Relaxed structures: V2Mo

The outermost plane of V on both faces of a (110) film of V2Mo was replaced by Si, Ge or Nb. The film has 15 atoms in its cell. They relaxed, at the in-plane lattice that an earlier step gave it.

A (110) film of V2Mo, about 11 Å thick, relaxed in PBEsol:
15
Lattice="4.2585 0 0 -2.1293 4.5129 0 0 0 21.5171" pbc="T T F"
Mo 2.129 0 6.496
V 0 1.481 6.621
V 2.129 3.032 6.621
Mo 0 0 8.629
V 2.129 1.498 8.62
V 0 3.015 8.62
Mo 2.129 0 10.759
V 0 1.508 10.759
V 2.129 3.005 10.759
Mo 0 0 12.888
V 2.129 1.498 12.898
V 0 3.015 12.898
V 0 1.481 14.896
V 2.129 3.032 14.896
Mo 2.129 0 15.021

A (110) film of V2Mo, about 11 Å thick, with Si for the outermost V, relaxed in PBEsol:
15
Lattice="4.2585 0 0 -2.1293 4.5129 0 0 0 21.5272" pbc="T T F"
Mo 2.129 0 6.567
Si 0 1.624 6.569
Si 2.129 2.888 6.569
Mo 0 0 8.573
V 2.129 1.475 8.654
V 0 3.038 8.654
Mo 2.129 0 10.764
V 0 1.506 10.764
V 2.129 3.007 10.764
V 2.129 1.475 12.874
V 0 3.038 12.874
Mo 0 0 12.954
Mo 2.129 0 14.96
Si 0 1.624 14.958
Si 2.129 2.888 14.958

A (110) film of V2Mo, about 11 Å thick, with Ge for the outermost V, relaxed in PBEsol:
15
Lattice="4.2585 0 0 -2.1293 4.5129 0 0 0 21.5272" pbc="T T F"
Ge 0 1.568 6.449
Ge 2.129 2.945 6.449
Mo 2.129 0 6.589
Mo 0 0 8.598
V 2.129 1.477 8.648
V 0 3.036 8.648
Mo 2.129 0 10.764
V 0 1.516 10.764
V 2.129 2.997 10.764
Mo 0 0 12.929
V 2.129 1.477 12.879
V 0 3.036 12.879
Mo 2.129 0 14.938
Ge 0 1.568 15.078
Ge 2.129 2.945 15.078

A (110) film of V2Mo, about 11 Å thick, with Nb for the outermost V, relaxed in PBEsol:
15
Lattice="4.2585 0 0 -2.1293 4.5129 0 0 0 21.5272" pbc="T T F"
Mo 2.129 0 6.438
Nb 0 1.495 6.358
Nb 2.129 3.018 6.358
Mo 0 0 8.625
V 2.129 1.492 8.638
V 0 3.021 8.638
Mo 2.129 0 10.764
V 0 1.508 10.764
V 2.129 3.005 10.764
Mo 0 0 12.902
V 2.129 1.492 12.889
V 0 3.021 12.889
Mo 2.129 0 15.09
Nb 0 1.495 15.169
Nb 2.129 3.018 15.169
